Relaxed structures: Ti2In5

The amount of Nb in Ti2In5 was varied, by putting it in place of one In atom (site 2 of 2) in cells of 28 and 14 atoms. In each cell the atoms and the lattice relaxed.

Ti2In5 (P4/mbm), relaxed in r2SCAN+SOC:
{"group": "P4/mbm", "cell": {"a": 10.032, "c": 2.983}, "sites": [["In", "2c", 0, 0.5, 0.5], ["In", "8j", 0.0637, 0.2076, 0.5], ["Ti", "4g", 0.1789, 0.6789, 0]]}

Nb substituting for In (site 2 of 2) in Ti2In5 (P4/mbm), 5% Nb, relaxed in r2SCAN:
28
Lattice="0 0 5.9768 9.9144 0.0275 0 0.0275 10.1093 0" pbc="T T T"
Ti 3.112 1.831 0.044
Ti 8.224 3.212 0.038
Ti 6.74 8.299 0.005
In 4.975 0.02 1.494
In 8.045 0.605 1.494
Nb 0.678 2.227 1.494
In 5.611 2.954 1.494
In 2.879 4.39 1.494
In 0.052 5.03 1.494
In 7.039 5.707 1.494
In 4.309 7.197 1.494
In 9.287 7.955 1.494
In 1.895 9.585 1.494
Ti 3.112 1.831 2.945
Ti 8.224 3.212 2.95
Ti 1.798 6.905 2.996
Ti 6.74 8.299 2.983
In 4.926 0.019 4.483
In 7.852 0.642 4.483
In 0.644 2.116 4.483
In 5.617 2.952 4.483
In 2.971 4.452 4.483
In 0.015 5.052 4.483
In 7.005 5.689 4.483
In 4.349 7.191 4.483
In 9.285 8.019 4.483
In 2.061 9.483 4.483
Ti 1.798 6.905 5.97

Nb substituting for In (site 2 of 2) in Ti2In5 (P4/mbm), 5% Nb, relaxed in PBEsol:
28
Lattice="0 0 5.9337 9.8077 0.0328 0 0.0329 10.0166 0" pbc="T T T"
Ti 3.071 1.818 0.046
Ti 8.15 3.181 0.041
Ti 6.67 8.227 0.006
In 4.917 0.026 1.483
In 7.965 0.602 1.483
Nb 0.675 2.218 1.483
In 5.557 2.926 1.483
In 2.865 4.362 1.483
In 0.052 4.995 1.483
In 6.953 5.651 1.483
In 4.266 7.137 1.483
In 9.187 7.887 1.483
In 1.877 9.499 1.483
Ti 3.071 1.818 2.92
Ti 8.15 3.181 2.926
Ti 1.779 6.841 2.972
Ti 6.67 8.227 2.961
In 4.872 0.029 4.45
In 7.77 0.636 4.45
In 0.635 2.085 4.45
In 5.562 2.931 4.45
In 2.949 4.413 4.45
In 0.022 5.002 4.45
In 6.928 5.637 4.45
In 4.305 7.128 4.45
In 9.19 7.95 4.45
In 2.04 9.394 4.45
Ti 1.779 6.841 5.928

Nb substituting for In (site 2 of 2) in Ti2In5 (P4/mbm), 5% Nb, relaxed in r2SCAN+SOC:
28
Lattice="0 0 5.9748 9.9086 0.0285 0 0.0285 10.1049 0" pbc="T T T"
Ti 3.11 1.831 0.042
Ti 8.22 3.213 0.039
Ti 6.737 8.295 0.006
In 4.97 0.02 1.494
In 8.037 0.607 1.494
Nb 0.677 2.228 1.494
In 5.608 2.952 1.494
In 2.878 4.389 1.494
In 0.054 5.031 1.494
In 7.036 5.705 1.494
In 4.308 7.193 1.494
In 9.283 7.954 1.494
In 1.896 9.58 1.494
Ti 3.11 1.831 2.945
Ti 8.22 3.213 2.949
Ti 1.799 6.903 2.996
Ti 6.737 8.295 2.981
In 4.924 0.018 4.481
In 7.848 0.642 4.481
In 0.644 2.114 4.481
In 5.615 2.951 4.481
In 2.968 4.45 4.481
In 0.016 5.049 4.481
In 7.002 5.689 4.481
In 4.348 7.189 4.481
In 9.281 8.016 4.481
In 2.061 9.478 4.481
Ti 1.799 6.903 5.966

Nb substituting for In (site 2 of 2) in Ti2In5 (P4/mbm), 5% Nb, relaxed in HSE06:
28
Lattice="0 0 5.9521 9.9144 0.0326 0 0.0326 10.122 0" pbc="T T T"
Ti 3.108 1.838 0.046
Ti 8.231 3.221 0.041
Ti 6.743 8.315 0.004
In 4.972 0.018 1.488
In 8.053 0.612 1.488
Nb 0.685 2.238 1.488
In 5.62 2.954 1.488
In 2.88 4.395 1.488
In 0.059 5.033 1.488
In 7.044 5.729 1.488
In 4.303 7.213 1.488
In 9.287 7.96 1.488
In 1.889 9.602 1.488
Ti 3.108 1.838 2.93
Ti 8.231 3.221 2.936
Ti 1.802 6.917 2.989
Ti 6.743 8.315 2.972
In 4.922 0.016 4.464
In 7.846 0.649 4.464
In 0.647 2.11 4.464
In 5.628 2.952 4.464
In 2.966 4.457 4.464
In 0.022 5.053 4.464
In 7.019 5.713 4.464
In 4.35 7.206 4.464
In 9.285 8.032 4.464
In 2.067 9.486 4.464
Ti 1.802 6.917 5.939

Nb substituting for In (site 2 of 2) in Ti2In5 (P4/mbm), 10% Nb, relaxed in r2SCAN:
14
Lattice="0 0 2.9633 9.8678 0.0098 0 0.009 10.1807 0" pbc="T T T"
Ti 3.065 1.86 0
Ti 8.21 3.198 0
Ti 1.776 6.992 0
Ti 6.678 8.337 0
In 4.93 0.009 1.482
In 7.979 0.581 1.482
Nb 0.671 2.215 1.482
In 5.591 2.957 1.482
In 2.88 4.434 1.482
In 0.058 5.051 1.482
In 6.982 5.731 1.482
In 4.283 7.245 1.482
In 9.215 7.984 1.482
In 1.883 9.646 1.482

Nb substituting for In (site 2 of 2) in Ti2In5 (P4/mbm), 10% Nb, relaxed in PBEsol:
14
Lattice="0 0 2.9385 9.7691 0.0204 0 0.0201 10.0893 0" pbc="T T T"
Ti 3.028 1.851 0
Ti 8.148 3.172 0
Ti 1.762 6.923 0
Ti 6.62 8.272 0
In 4.879 0.021 1.469
In 7.896 0.581 1.469
Nb 0.661 2.192 1.469
In 5.543 2.935 1.469
In 2.867 4.407 1.469
In 0.061 5.014 1.469
In 6.907 5.679 1.469
In 4.246 7.191 1.469
In 9.13 7.924 1.469
In 1.881 9.552 1.469

Nb substituting for In (site 2 of 2) in Ti2In5 (P4/mbm), 10% Nb, relaxed in r2SCAN+SOC:
14
Lattice="0 0 2.9625 9.8648 0.0083 0 0.0075 10.1737 0" pbc="T T T"
Ti 3.063 1.856 0
Ti 8.205 3.194 0
Ti 1.776 6.986 0
Ti 6.676 8.331 0
In 4.929 0.008 1.481
In 7.976 0.58 1.481
Nb 0.67 2.215 1.481
In 5.587 2.955 1.481
In 2.877 4.428 1.481
In 0.056 5.047 1.481
In 6.979 5.728 1.481
In 4.282 7.238 1.481
In 9.212 7.979 1.481
In 1.884 9.638 1.481

Nb substituting for In (site 2 of 2) in Ti2In5 (P4/mbm), 10% Nb, relaxed in HSE06:
14
Lattice="0 0 2.9566 9.8486 0.0072 0 0.0064 10.1909 0" pbc="T T T"
Ti 3.052 1.862 0
Ti 8.202 3.195 0
Ti 1.766 7.012 0
Ti 6.663 8.344 0
In 7.974 0.578 1.478
Nb 0.676 2.229 1.478
In 5.587 2.95 1.478
In 2.878 4.436 1.478
In 0.063 5.05 1.478
In 6.966 5.739 1.478
In 4.269 7.254 1.478
In 9.19 7.974 1.478
In 1.86 9.663 1.478
In 4.919 10.193 1.478
